Relaxed structures: Na2MnZnSb2

One point defect at a time was put into Na2MnZnSb2: Na vacancy; Zn vacancy. The perfect cell has 24 atoms. Its lattice was held, and the atoms relaxed.

A neutral Na vacancy in Na2MnZnSb2 (P-4m2), 24-atom cell, spin-polarized, relaxed in PBE (VASP):
23
Lattice="-3.1237 3.1237 7.5327 3.1237 -3.1237 7.5327 6.2474 6.2474 0" pbc="T T T"
Mn 3.124 3.124 0.002
Sb 1.572 1.572 1.662
Sb 4.672 4.672 1.665
Na 1.572 1.572 4.914
Na 4.679 4.679 4.948
Sb 1.569 -1.56 5.861
Sb 4.718 1.531 5.862
Sb -1.56 1.569 5.861
Sb 1.531 4.718 5.862
Mn 0.016 0.016 7.521
Zn 3.102 0.026 7.527
Zn 0.026 3.102 7.527
Mn 3.11 3.11 7.521
Zn 6.258 3.116 7.488
Zn 3.116 6.258 7.488
Sb 4.698 4.698 9.144
Sb 1.551 1.551 9.236
Na 4.675 1.638 10.178
Na 1.638 4.675 10.178
Na 7.748 4.679 10.178
Na 4.679 7.748 10.178
Na 1.55 1.55 12.466
Mn 6.239 6.239 15.055

A neutral Zn vacancy in Na2MnZnSb2 (P-4m2), 24-atom cell, spin-polarized, relaxed in PBE (VASP):
{"group": "Amm2", "cell": {"a": 8.835, "b": 8.835, "c": 15.065}, "sites": [["Mn", "8f", 0.2457, 0.2397, 0.7502], ["Na", "4c", 0.255, 0, 0.4142], ["Na", "4c", 0.2608, 0, 0.9287], ["Na", "4d", 0, 0.2361, 0.0785], ["Na", "4e", 0.5, 0.246, 0.0782], ["Sb", "4c", 0.2491, 0, 0.6337], ["Sb", "4c", 0.2634, 0, 0.1549], ["Sb", "4d", 0, 0.246, 0.8625], ["Sb", "4e", 0.5, 0.2454, 0.3509], ["Zn", "2a", 0, 0, 0.2508], ["Zn", "2a", 0, 0, 0.7477], ["Zn", "2b", 0.5, 0, 0.7475]]}
